Relaxed structures: RbLiPtF6

In RbLiPtF6, every Rb atom was replaced by K or Cs. Each began in the structure of RbLiPtF6, and the atoms and the lattice relaxed within its symmetry.

KLiPtF6 (P312), relaxed in PBEsol:
{"group": "P312", "cell": {"a": 5.272, "c": 5.785}, "sites": [["F", "6l", 0.3692, 0.0169, 0.6861], ["K", "1a", 0, 0, 0], ["Li", "1d", "1/3", "2/3", 0.5], ["Pt", "1f", "2/3", "1/3", 0.5]]}

KLiPtF6 (P312), relaxed in r2SCAN+SOC:
{"group": "P312", "cell": {"a": 5.231, "c": 5.832}, "sites": [["F", "6l", 0.367, 0.014, 0.6852], ["K", "1a", 0, 0, 0], ["Li", "1d", "1/3", "2/3", 0.5], ["Pt", "1f", "2/3", "1/3", 0.5]]}

CsLiPtF6 (P312), relaxed in r2SCAN:
{"group": "P312", "cell": {"a": 5.266, "c": 6.661}, "sites": [["Cs", "1a", 0, 0, 0], ["F", "6l", 0.3705, 0.0161, 0.6627], ["Li", "1d", "1/3", "2/3", 0.5], ["Pt", "1f", "2/3", "1/3", 0.5]]}

CsLiPtF6 (P312), relaxed in r2SCAN+SOC:
{"group": "P312", "cell": {"a": 5.27, "c": 6.659}, "sites": [["Cs", "1a", 0, 0, 0], ["F", "6l", 0.3707, 0.0157, 0.6629], ["Li", "1d", "1/3", "2/3", 0.5], ["Pt", "1f", "2/3", "1/3", 0.5]]}

CsLiPtF6 (P312), held on the lattice of RbLiPtF6, relaxed in r2SCAN:
{"group": "P312", "cell": {"a": 5.246, "c": 6.219}, "sites": [["Cs", "1a", 0, 0, 0], ["F", "6l", 0.3701, 0.0114, 0.6702], ["Li", "1d", "1/3", "2/3", 0.5], ["Pt", "1f", "2/3", "1/3", 0.5]]}

CsLiPtF6 (P312), held on the lattice of RbLiPtF6, relaxed in PBEsol:
{"group": "P312", "cell": {"a": 5.296, "c": 6.136}, "sites": [["Cs", "1a", 0, 0, 0], ["F", "6l", 0.3725, 0.0147, 0.6725], ["Li", "1d", "1/3", "2/3", 0.5], ["Pt", "1f", "2/3", "1/3", 0.5]]}

CsLiPtF6 (P312), held on the lattice of RbLiPtF6, relaxed in r2SCAN+SOC:
{"group": "P312", "cell": {"a": 5.25, "c": 6.217}, "sites": [["Cs", "1a", 0, 0, 0], ["F", "6l", 0.3704, 0.0111, 0.6705], ["Li", "1d", "1/3", "2/3", 0.5], ["Pt", "1f", "2/3", "1/3", 0.5]]}
